Relaxed structures: Pb7S6Te

The amount of Bi in Pb7S6Te was varied, by putting it in place of one Pb atom (site 1 of 4) in cells of 42 and 14 atoms. In each cell the atoms and the lattice relaxed.

Pb7S6Te (R-3m), relaxed in BLYP (VASP):
{"group": "R-3m", "cell": {"a": 4.399, "c": 75.547}, "sites": [["Pb", "3a", 0, 0, 0], ["Pb", "6c", 0, 0, 0.1388], ["Pb", "6c", 0, 0, 0.287], ["Pb", "6c", 0, 0, 0.426], ["S", "6c", 0, 0, 0.0696], ["S", "6c", 0, 0, 0.2174], ["S", "6c", 0, 0, 0.3565], ["Te", "3b", 0, 0, 0.5]]}

Pb7S6Te (R-3m), relaxed in vdW-DF3-opt2 (Quantum ESPRESSO):
{"group": "R-3m", "cell": {"a": 4.263, "c": 73.057}, "sites": [["Pb", "3a", 0, 0, 0], ["Pb", "6c", 0, 0, 0.1387], ["Pb", "6c", 0, 0, 0.287], ["Pb", "6c", 0, 0, 0.4259], ["S", "6c", 0, 0, 0.0695], ["S", "6c", 0, 0, 0.2175], ["S", "6c", 0, 0, 0.3565], ["Te", "3b", 0, 0, 0.5]]}

Pb7S6Te (R-3m), relaxed in LAK (VASP):
{"group": "R-3m", "cell": {"a": 4.358, "c": 74.785}, "sites": [["Pb", "3a", 0, 0, 0], ["Pb", "6c", 0, 0, 0.1387], ["Pb", "6c", 0, 0, 0.2871], ["Pb", "6c", 0, 0, 0.4259], ["S", "6c", 0, 0, 0.0694], ["S", "6c", 0, 0, 0.2177], ["S", "6c", 0, 0, 0.3565], ["Te", "3b", 0, 0, 0.5]]}

Pb7S6Te (R-3m), relaxed in HSE06 (our DFT code):
{"group": "R-3m", "cell": {"a": 4.273, "c": 73.282}, "sites": [["Pb", "3a", 0, 0, 0], ["Pb", "6c", 0, 0, 0.1388], ["Pb", "6c", 0, 0, 0.287], ["Pb", "6c", 0, 0, 0.4261], ["S", "6c", 0, 0, 0.0696], ["S", "6c", 0, 0, 0.2174], ["S", "6c", 0, 0, 0.3565], ["Te", "3b", 0, 0, 0.5]]}

Pb7S6Te (R-3m), relaxed in LDA (CP2K):
{"group": "R-3m", "cell": {"a": 4.164, "c": 71.28}, "sites": [["Pb", "3a", 0, 0, 0], ["Pb", "6c", 0, 0, 0.1386], ["Pb", "6c", 0, 0, 0.287], ["Pb", "6c", 0, 0, 0.4259], ["S", "6c", 0, 0, 0.0695], ["S", "6c", 0, 0, 0.2176], ["S", "6c", 0, 0, 0.3565], ["Te", "3b", 0, 0, 0.5]]}

Bi substituting for Pb (site 1 of 4) in Pb7S6Te (R-3m), 4.76% Bi, relaxed in r2SCAN (our DFT code) (doubtful):
42
Lattice="6.4375 -3.7167 -0.0223 6.4184 3.6837 -0.0111 -2.2098 1.2758 24.478" pbc="T T T"
Pb 6.433 -3.714 -0.008
Pb 4.281 -0.008 0.002
Pb 8.566 -0.02 -0.009
S 2.15 -1.241 1.695
S 6.427 -1.245 1.683
S 4.272 2.457 1.695
Pb 4.266 -2.463 3.378
Pb 2.147 1.243 3.393
Pb 6.416 1.203 3.382
S 4.276 -0.002 5.086
S 8.559 -0.019 5.074
S -0.007 0.004 5.156
Pb 6.42 -1.255 6.763
Pb 2.117 -1.222 6.774
Pb 4.278 2.468 6.774
S 4.365 -2.52 8.524
S 2.031 1.186 8.525
S 6.407 1.332 8.514
Pb 8.547 -0.008 10.143
Bi -0.026 0.015 10.216
Pb 4.261 0.002 10.154
Te 6.402 -1.269 12.143
Te 2.086 -1.204 12.145
Te 4.281 2.491 12.154
Pb 4.259 -2.459 14.322
Pb 2.095 1.248 14.323
Pb 6.386 1.245 14.312
S -0.045 0.026 15.902
S 4.25 0.014 15.924
S 8.531 -0.004 15.913
Pb 2.101 -1.213 17.714
Pb 6.378 -1.208 17.697
Pb 4.216 2.481 17.708
S 4.237 -2.446 19.328
S 6.376 1.246 19.329
S 2.09 1.255 19.34
Pb -0.062 0.036 21.101
Pb 4.223 0.025 21.092
Pb 8.508 0.014 21.081
S 6.369 -1.219 22.741
S 2.088 -1.206 22.751
S 4.221 2.494 22.752

Bi substituting for Pb (site 1 of 4) in Pb7S6Te (R-3m), 4.76% Bi, relaxed in PBEsol (our DFT code):
42
Lattice="6.3544 -3.6687 -0.0224 6.3368 3.6382 -0.0112 -2.1824 1.26 24.1861" pbc="T T T"
Pb 0 0 0.004
Pb 4.23 -0.01 -0.008
Pb 8.46 -0.02 -0.019
S 2.115 -1.221 1.68
S 6.344 -1.231 1.668
S 4.221 2.428 1.679
Pb 4.222 -2.438 3.331
Pb 2.112 1.221 3.344
Pb 6.335 1.198 3.333
S 4.219 -0.002 5.035
S 8.448 -0.014 5.024
S -0.012 0.007 5.087
Pb 2.103 -1.214 6.687
Pb 6.335 -1.224 6.675
Pb 4.21 2.433 6.687
S 4.29 -2.477 8.419
S 2.013 1.181 8.427
S 6.321 1.305 8.416
Pb 4.205 0.005 10.024
Pb 8.435 -0.006 10.013
Bi -0.026 0.015 10.08
Te 2.06 -1.19 12.02
Te 6.316 -1.245 12.014
Te 4.219 2.459 12.025
Pb 4.201 -2.426 14.144
Pb 2.071 1.233 14.149
Pb 6.304 1.228 14.137
S -0.044 0.025 15.736
S 4.191 0.014 15.748
S 8.42 0.001 15.737
Pb 2.074 -1.198 17.489
Pb 6.298 -1.197 17.476
Pb 4.168 2.451 17.487
S 4.184 -2.415 19.106
S 2.061 1.241 19.12
S 6.292 1.233 19.109
Pb -0.057 0.033 20.839
Pb 4.172 0.024 20.828
Pb 8.403 0.013 20.817
S 2.058 -1.188 22.486
S 6.288 -1.199 22.476
S 4.165 2.461 22.487

Bi substituting for Pb (site 1 of 4) in Pb7S6Te (R-3m), 4.76% Bi, relaxed in vdW-DF3-opt2 (Quantum ESPRESSO):
42
Lattice="6.4086 -3.7 -0.0217 6.3908 3.6693 -0.0108 -2.1984 1.2692 24.3881" pbc="T T T"
Pb 0 0 0.007
Pb 4.267 -0.01 -0.006
Pb 8.533 -0.021 -0.017
S 2.132 -1.231 1.694
S 6.397 -1.242 1.681
S 4.256 2.45 1.692
Pb 4.259 -2.459 3.36
Pb 2.132 1.23 3.374
Pb 6.391 1.208 3.363
S -0.011 0.006 5.125
S 4.254 -0.002 5.075
S 8.52 -0.014 5.064
Pb 2.123 -1.226 6.742
Pb 6.391 -1.237 6.732
Pb 4.249 2.453 6.743
S 4.327 -2.498 8.488
S 2.033 1.191 8.492
S 6.376 1.313 8.482
Pb 4.243 0.004 10.106
Pb 8.509 -0.007 10.095
Bi -0.024 0.014 10.174
Te 6.371 -1.256 12.112
Te 2.079 -1.201 12.116
Te 4.256 2.48 12.123
Pb 4.241 -2.448 14.265
Pb 2.089 1.242 14.268
Pb 6.36 1.239 14.258
S -0.045 0.026 15.868
S 4.228 0.015 15.879
S 8.492 0 15.868
Pb 2.095 -1.21 17.64
Pb 6.354 -1.208 17.626
Pb 4.205 2.47 17.637
S 4.22 -2.436 19.266
S 6.346 1.244 19.269
S 2.078 1.251 19.28
Pb -0.055 0.032 21.016
Pb 4.211 0.022 21.006
Pb 8.477 0.011 20.995
S 2.076 -1.199 22.674
S 6.343 -1.209 22.664
S 4.201 2.48 22.675

Bi substituting for Pb (site 1 of 4) in Pb7S6Te (R-3m), 4.76% Bi, relaxed in HSE06 (our DFT code):
42
Lattice="6.3959 -3.6927 0.0012 6.3968 3.6942 0.0006 -2.1284 1.2288 24.5267" pbc="T T T"
Pb 6.393 -3.691 0.014
Pb 4.261 0.002 0.018
Pb 8.526 0.003 0.018
S 2.146 -1.239 1.704
S 6.397 -1.216 1.709
S 4.253 2.455 1.708
Pb 4.24 -2.448 3.41
Pb 2.152 1.247 3.41
Pb 6.393 1.207 3.411
S 4.267 0 5.107
S 8.53 -0.001 5.108
S 0.003 -0.002 5.19
Pb 6.397 -1.253 6.809
Pb 2.111 -1.219 6.809
Pb 4.285 2.474 6.809
S 4.366 -2.521 8.569
S 2.037 1.173 8.566
S 6.399 1.343 8.567
Bi 0.003 -0.001 10.236
Pb 4.266 -0.002 10.205
Pb 8.531 0 10.206
Te 6.4 -1.276 12.183
Te 2.098 -1.211 12.183
Te 4.306 2.483 12.183
Pb 4.272 -2.467 14.357
Pb 2.13 1.227 14.357
Pb 6.399 1.236 14.357
S 0.003 -0.002 15.912
S 4.268 -0.001 15.963
S 8.532 -0.002 15.963
Pb 2.143 -1.237 17.752
Pb 6.399 -1.219 17.752
Pb 4.257 2.454 17.752
S 4.258 -2.459 19.383
S 2.144 1.234 19.377
S 6.4 1.221 19.378
Pb 4.265 -0.001 21.147
Pb 8.53 0.001 21.148
Pb 0 0 21.152
S 2.139 -1.235 22.808
S 6.391 -1.243 22.809
S 4.273 2.473 22.808

Bi substituting for Pb (site 1 of 4) in Pb7S6Te (R-3m), 4.76% Bi, relaxed in LDA (CP2K):
42
Lattice="6.2274 -3.5954 -0.0345 6.2047 3.5561 -0.0173 -2.1735 1.2549 24.1214" pbc="T T T"
Pb 6.224 -3.594 -0.012
Pb 4.141 -0.01 0.003
Pb 8.284 -0.025 -0.015
S 6.214 -1.209 1.642
S 2.069 -1.195 1.66
S 4.132 2.375 1.659
Pb 4.137 -2.388 3.324
Pb 2.061 1.194 3.343
Pb 6.201 1.174 3.326
S -0.017 0.01 5.032
S 4.127 -0.003 4.993
S 8.271 -0.017 4.976
Pb 6.2 -1.201 6.648
Pb 2.058 -1.188 6.666
Pb 4.117 2.382 6.665
S 4.161 -2.403 8.341
S 6.183 1.243 8.335
S 1.992 1.176 8.352
Pb 4.11 0.009 9.982
Pb 8.252 -0.007 9.965
Bi -0.036 0.021 10.094
Te 2.026 -1.17 11.974
Te 6.174 -1.189 11.973
Te 4.094 2.399 11.991
Pb 4.107 -2.371 14.116
Pb 1.994 1.212 14.121
Pb 6.153 1.223 14.103
S -0.07 0.041 15.71
S 4.088 0.025 15.685
S 8.227 0.003 15.668
Pb 6.14 -1.156 17.433
Pb 2.004 -1.157 17.457
Pb 4.048 2.412 17.451
S 4.07 -2.35 19.039
S 6.136 1.22 19.045
S 1.989 1.227 19.063
Pb 4.051 0.04 20.783
Pb 8.196 0.027 20.766
Pb -0.092 0.053 20.798
S 6.128 -1.159 22.4
S 1.982 -1.144 22.414
S 4.045 2.424 22.417

Bi substituting for Pb (site 1 of 4) in Pb7S6Te (R-3m), 14.3% Bi, relaxed in r2SCAN (our DFT code):
14
Lattice="-4.3141 0 0 2.1571 -3.7361 0 2.1571 1.2454 24.1261" pbc="T T T"
Pb 0 0 0.026
S -2.157 -1.245 1.701
Pb 0 -2.491 3.344
S 0 0 5.089
Pb -2.157 -1.245 6.65
S 0 -2.491 8.489
Bi 0 0 9.984
Te -2.157 -1.245 11.86
Pb 0 -2.491 14.194
S 0 0 15.641
Pb 2.157 -1.245 17.511
S 0 -2.491 19.053
Pb 0 0 20.834
S 2.157 -1.245 22.444

Bi substituting for Pb (site 1 of 4) in Pb7S6Te (R-3m), 14.3% Bi, relaxed in PBEsol (our DFT code):
14
Lattice="-4.2457 0 0 2.1228 -3.6769 0 2.1228 1.2256 23.9722" pbc="T T T"
Pb 0 0 0.015
S -2.123 -1.226 1.694
Pb 0 -2.451 3.322
S 0 0 5.057
Pb -2.123 -1.226 6.611
S 0 -2.451 8.431
Bi 0 0 9.923
Te -2.123 -1.226 11.824
Pb 0 -2.451 14.084
S 0 0 15.565
Pb 2.123 -1.226 17.37
S 0 -2.451 18.94
Pb 0 0 20.677
S 2.123 -1.226 22.304

Bi substituting for Pb (site 1 of 4) in Pb7S6Te (R-3m), 14.3% Bi, relaxed in BLYP (VASP):
14
Lattice="-4.4057 0 0 2.2029 -3.8155 0 2.2029 1.2718 25.4384" pbc="T T T"
Pb 0 0 0.138
S -2.203 -1.272 1.762
Pb 0 -2.544 3.608
S 0 0 5.302
Pb -2.203 -1.272 7.042
S 0 -2.544 8.844
Bi 0 0 10.505
Te -2.203 -1.272 12.369
Pb 0 -2.544 15.011
S 0 0 16.429
Pb 2.203 -1.272 18.555
S 0 -2.544 20.061
Pb 0 0 22.079
S 2.203 -1.272 23.645

Bi substituting for Pb (site 1 of 4) in Pb7S6Te (R-3m), 14.3% Bi, relaxed in vdW-DF3-opt2 (Quantum ESPRESSO):
14
Lattice="-4.2839 0 0 2.142 -3.71 0 2.142 1.2367 24.1562" pbc="T T T"
Pb 0 0 0.018
S -2.142 -1.237 1.705
Pb 0 -2.473 3.35
S 0 0 5.094
Pb -2.142 -1.237 6.664
S 0 -2.473 8.494
Bi 0 0 10.002
Te -2.142 -1.237 11.911
Pb 0 -2.473 14.192
S 0 0 15.681
Pb 2.142 -1.237 17.505
S 0 -2.473 19.084
Pb 0 0 20.838
S 2.142 -1.237 22.475

Bi substituting for Pb (site 1 of 4) in Pb7S6Te (R-3m), 14.3% Bi, relaxed in LAK (VASP):
14
Lattice="-4.3623 0 0 2.1812 -3.7779 0 2.1812 1.2593 25.3476" pbc="T T T"
Pb 0 0 0.15
S -2.181 -1.259 1.728
Pb 0 -2.519 3.609
S 0 0 5.244
Pb -2.181 -1.259 7.027
S 0 -2.519 8.746
Bi 0 0 10.467
Te -2.181 -1.259 12.288
Pb 0 -2.519 15.015
S 0 0 16.395
Pb 2.181 -1.259 18.52
S 0 -2.519 19.996
Pb 0 0 22.02
S 2.181 -1.259 23.553

Bi substituting for Pb (site 1 of 4) in Pb7S6Te (R-3m), 14.3% Bi, relaxed in HSE06 (our DFT code):
14
Lattice="-4.307 0 0 2.1535 -3.73 0 2.1535 1.2433 24.0397" pbc="T T T"
Pb 0 0 0.029
S -2.154 -1.243 1.697
Pb 0 -2.487 3.351
S 0 0 5.082
Pb -2.154 -1.243 6.656
S 0 -2.487 8.482
Bi 0 0 9.958
Te -2.154 -1.243 11.805
Pb 0 -2.487 14.121
S 0 0 15.568
Pb 2.154 -1.243 17.425
S 0 -2.487 18.975
Pb 0 0 20.75
S 2.154 -1.243 22.358

Bi substituting for Pb (site 1 of 4) in Pb7S6Te (R-3m), 14.3% Bi, relaxed in LDA (CP2K):
14
Lattice="-4.1779 0 0 2.0889 -3.6182 0 2.0889 1.2061 23.7934" pbc="T T T"
Pb 0 0 0.017
S -2.089 -1.206 1.662
Pb 0 -2.412 3.281
S 0 0 4.976
Pb -2.089 -1.206 6.528
S 0 -2.412 8.297
Bi 0 0 9.856
Te -2.089 -1.206 11.77
Pb 0 -2.412 14.018
S 0 0 15.481
Pb 2.089 -1.206 17.275
S 0 -2.412 18.816
Pb 0 0 20.543
S 2.089 -1.206 22.138
